Relaxed structures: MgO

In MgO, one Mg atom in 16 was replaced by Sb or Bi. All runs used one cell of 32 atoms, in which the atoms and the lattice relaxed.

Bi substituting for Mg in MgO (Fm-3m), 1 in 16, spin-polarized, relaxed in PBEsol (VASP):
{"group": "Im-3m", "cell": {"a": 8.641}, "sites": [["Bi", "2a", 0, 0, 0], ["Mg", "6b", 0, 0, 0.5], ["Mg", "24h", 0, 0.2556, 0.2556], ["O", "8c", 0.25, 0.25, 0.25], ["O", "12d", 0, 0.25, 0.5], ["O", "12e", 0, 0, 0.2708]]}
